Trigonal NiCuAl from first principles

This crystal was built from CoCuAl (P3m1; itself made from Cu by substitution) by replacing Co by Ni.

Structure relaxed by PBEsol in the program Quantum ESPRESSO. Relaxed separately: the machine-learned potential PET-OMat-S and PBE (VASP).

Computing times, on virtual CPUs of a shared server
Method | k-points | One run
PBEsol (Quantum ESPRESSO) | 16×16×6 | 3.2 min on 1 CPU
PBE (VASP) | 16×16×6 | not given
r2SCAN (VASP) | 16×16×6 | not given
PET-OMat-S | n/a | under 1 s on 1 CPU
One run is the wall time to compute the 3-atom cell from scratch, at fixed geometry with those k-points, plus any analysis of its bands, orbitals and charges, which differs between methods.

The density of states is a broadened average over interpolated bands, and can be 20% or more from the value at the Fermi level itself. The properties listed below are for a state with no moment on Ni. The Fermi velocity is from interpolated bands, which at times puts it 10 to 20% too low.

Formation energy (eV/atom): PBEsol gives −0.139, PET-OMat-S gives −0.153, PBE gives −0.156
Volume per atom (Å³): PBEsol gives 12.01, PET-OMat-S gives 12.44, PBE gives 12.57
Bulk modulus (GPa): PET-OMat-S gives 134
Density of states at E_F (states/eV per atom): PBEsol gives 0.50, PBE gives 0.51
Mean Fermi velocity (10⁵ m/s): PBEsol gives 5.2, PBE gives 5.1

It has no band gap in PBEsol. The force field EAM disagrees on the bulk modulus, giving 67 GPa.

At 0 K, PET-OMat-S finds no imaginary vibration in a supercell of 48 atoms.

The crystal is trigonal, P3m1 (No. 156), with a = 2.643 Å, c = 5.958 Å. Its sites are Al 1a (0, 0, 0.990); Ni 1c (2/3, 1/3, 0.672); Cu 1b (1/3, 2/3, 0.338).